Orthorhombic Cs2PdH2 from first principles

The starting structure is a calculated one from the Alexandria database (agm003397684).

How was it computed?
Our DFT code relaxed the cell in HSE06, with our DFT code's soft PAW datasets, plane waves to 420 eV, Gaussian smearing of 0.02 eV. That geometry also served for r2SCAN+SOC (our DFT code). A copy was also relaxed with r2SCAN (our DFT code).

Computing times, on virtual CPUs of a shared AMD EPYC server
Method | k-points | One run
HSE06 (our DFT code) | 4×3×5 | 75 s on 2 CPUs
HSE06 (VASP) | 3×2×3 | not given
r2SCAN (our DFT code) | 4×3×5 | 52 s on 1 CPU
r2SCAN+SOC (our DFT code) | 4×3×5 | 58 s on 2 CPUs
mTASK (VASP) | 4×3×5 | not given
HISS+SOC (our DFT code) | 2×2×3 | 2.7 min on 2 CPUs
One run is the wall time to compute the 10-atom cell from scratch, at fixed geometry with those k-points, plus any analysis of its bands, orbitals and charges, which differs between methods. Semilocal runs correct the energies, forces and stresses of HSE06 (VASP) for a coarse k-mesh, and a single run's time leaves them out.

Where are the atoms?
The crystal is orthorhombic, Pnnm (No. 58), with a = 7.068 Å, b = 8.560 Å, c = 5.531 Å. Its sites are H 4g (0.215, 0.084, 0); Pd 2a (0, 0, 0); Cs 4g (0.598, 0.254, 0).

What does the calculation predict?
Property | HSE06 | r2SCAN | r2SCAN+SOC
Band gap (eV) | 2.54 | 2.07 | 2.05
Formation energy (eV/atom) | −0.339 | −0.314 | n/a
Volume per atom (Å³) | 33.47 | 32.71 | n/a
Harmonic-mean hole mass (m_e) | n/a | n/a | 1.93

In HSE06 the gap is direct; the valence edge is mainly Pd d and Pd s; the conduction edge is mainly Pd p and Cs d. Local-orbital optB88-vdW in the program CP2K disagrees on the harmonic-mean hole mass, giving 0.84 m_e. mTASK in the program VASP disagrees on the band gap, giving 3.58 eV.

What is known of its stability?
At 0 K, PBEsol in our DFT code finds no imaginary vibration at the zone centre.